Relaxed structures: Ga2Al2BAs5

In Ga2Al2BAs5, every As atom was replaced by P or Sb. Each began in the structure of Ga2Al2BAs5, and the atoms and the lattice relaxed within its symmetry.

Ga2Al2BAs5 (R3m), relaxed in r2SCAN (VASP):
{"group": "R3m", "cell": {"a": 3.901, "c": 47.949}, "sites": [["Al", "3a", 0, 0, 0.0035], ["Al", "3a", 0, 0, 0.1985], ["As", "3a", 0, 0, 0.0549], ["As", "3a", 0, 0, 0.2496], ["As", "3a", 0, 0, 0.4449], ["As", "3a", 0, 0, 0.6522], ["As", "3a", 0, 0, 0.8472], ["B", "3a", 0, 0, 0.4018], ["Ga", "3a", 0, 0, 0.6012], ["Ga", "3a", 0, 0, 0.7962]]}

Ga2Al2BP5 (R3m), relaxed in r2SCAN (VASP):
{"group": "R3m", "cell": {"a": 3.745, "c": 46.116}, "sites": [["Al", "3a", 0, 0, 0.8015], ["Al", "3a", 0, 0, 0.9961], ["B", "3a", 0, 0, 0.598], ["Ga", "3a", 0, 0, 0.2041], ["Ga", "3a", 0, 0, 0.3987], ["P", "3a", 0, 0, 0.1532], ["P", "3a", 0, 0, 0.3477], ["P", "3a", 0, 0, 0.5556], ["P", "3a", 0, 0, 0.7504], ["P", "3a", 0, 0, 0.9447]]}

Ga2Al2BP5 (R3m), relaxed in PBEsol (VASP):
{"group": "R3m", "cell": {"a": 3.733, "c": 46.105}, "sites": [["Al", "3a", 0, 0, 0.0042], ["Al", "3a", 0, 0, 0.1985], ["B", "3a", 0, 0, 0.4018], ["Ga", "3a", 0, 0, 0.6014], ["Ga", "3a", 0, 0, 0.7958], ["P", "3a", 0, 0, 0.0556], ["P", "3a", 0, 0, 0.2497], ["P", "3a", 0, 0, 0.4442], ["P", "3a", 0, 0, 0.6522], ["P", "3a", 0, 0, 0.8466]]}

Ga2Al2BSb5 (R3m), relaxed in PBEsol (VASP):
{"group": "R3m", "cell": {"a": 4.218, "c": 52.083}, "sites": [["Al", "3a", 0, 0, 0.8013], ["Al", "3a", 0, 0, 0.9962], ["B", "3a", 0, 0, 0.5987], ["Ga", "3a", 0, 0, 0.2038], ["Ga", "3a", 0, 0, 0.3987], ["Sb", "3a", 0, 0, 0.1532], ["Sb", "3a", 0, 0, 0.3481], ["Sb", "3a", 0, 0, 0.555], ["Sb", "3a", 0, 0, 0.7501], ["Sb", "3a", 0, 0, 0.9448]]}

Ga2Al2BP5 (R3m), held on the lattice of Ga2Al2BAs5, relaxed in r2SCAN (VASP):
{"group": "R3m", "cell": {"a": 3.901, "c": 47.952}, "sites": [["Al", "3a", 0, 0, 0.8018], ["Al", "3a", 0, 0, 0.9964], ["B", "3a", 0, 0, 0.5973], ["Ga", "3a", 0, 0, 0.2043], ["Ga", "3a", 0, 0, 0.3989], ["P", "3a", 0, 0, 0.153], ["P", "3a", 0, 0, 0.3476], ["P", "3a", 0, 0, 0.5556], ["P", "3a", 0, 0, 0.7504], ["P", "3a", 0, 0, 0.9448]]}

Ga2Al2BP5 (R3m), held on the lattice of Ga2Al2BAs5, relaxed in PBEsol (VASP):
{"group": "R3m", "cell": {"a": 3.893, "c": 47.986}, "sites": [["Al", "3a", 0, 0, 0.0038], ["Al", "3a", 0, 0, 0.1982], ["B", "3a", 0, 0, 0.4027], ["Ga", "3a", 0, 0, 0.6011], ["Ga", "3a", 0, 0, 0.7956], ["P", "3a", 0, 0, 0.0555], ["P", "3a", 0, 0, 0.2497], ["P", "3a", 0, 0, 0.4443], ["P", "3a", 0, 0, 0.6524], ["P", "3a", 0, 0, 0.8467]]}
